Relaxed structures: Cd2SSe

One point defect at a time was put into Cd2SSe: S vacancy; Se-on-S antisite; Cd interstitial. The perfect cell has 28 atoms. Its lattice was held, and the atoms relaxed.

A neutral S vacancy in Cd2SSe (R-3m), 28-atom cell, relaxed in PBE (Quantum ESPRESSO):
{"group": "R-3", "cell": {"a": 10.514, "c": 19.511}, "sites": [["Cd", "6c", 0, 0, 0.2516], ["Cd", "18f", 0.0453, 0.2359, 0.414], ["Cd", "18f", 0.057, 0.2639, 0.9163], ["S", "18f", 0.0464, 0.2409, 0.6667], ["Se", "3b", 0, 0, 0.5], ["Se", "18f", 0.0513, 0.2323, 0.1592]]}

A neutral Se-on-S antisite in Cd2SSe (R-3m), 28-atom cell, relaxed in PBE (Quantum ESPRESSO):
{"group": "R-3", "cell": {"a": 10.514, "c": 19.511}, "sites": [["Cd", "6c", 0, 0, 0.2532], ["Cd", "18f", 0.0463, 0.2371, 0.4133], ["Cd", "18f", 0.0504, 0.2452, 0.9187], ["S", "18f", 0.0457, 0.2363, 0.6667], ["Se", "3a", 0, 0, 0], ["Se", "3b", 0, 0, 0.5], ["Se", "18f", 0.0486, 0.2387, 0.1669]]}

A neutral Cd interstitial in Cd2SSe (R-3m), 28-atom cell, relaxed in PBE (Quantum ESPRESSO):
{"group": "R3", "cell": {"a": 10.514, "c": 19.511}, "sites": [["Cd", "3a", 0, 0, 0.2535], ["Cd", "3a", 0, 0, 0.7335], ["Cd", "3a", 0, 0, 0.8857], ["Cd", "9b", 0.0381, 0.2311, 0.4162], ["Cd", "9b", 0.0419, 0.4422, 0.5898], ["Cd", "9b", 0.1393, 0.7096, 0.253], ["Cd", "9b", 0.1471, 0.7258, 0.7436], ["S", "3a", 0, 0, 0.0129], ["S", "9b", 0.0448, 0.2373, 0.6657], ["S", "9b", 0.139, 0.7039, 0.0017], ["Se", "3a", 0, 0, 0.5027], ["Se", "9b", 0.0588, 0.2375, 0.1635], ["Se", "9b", 0.1335, 0.7164, 0.4957]]}
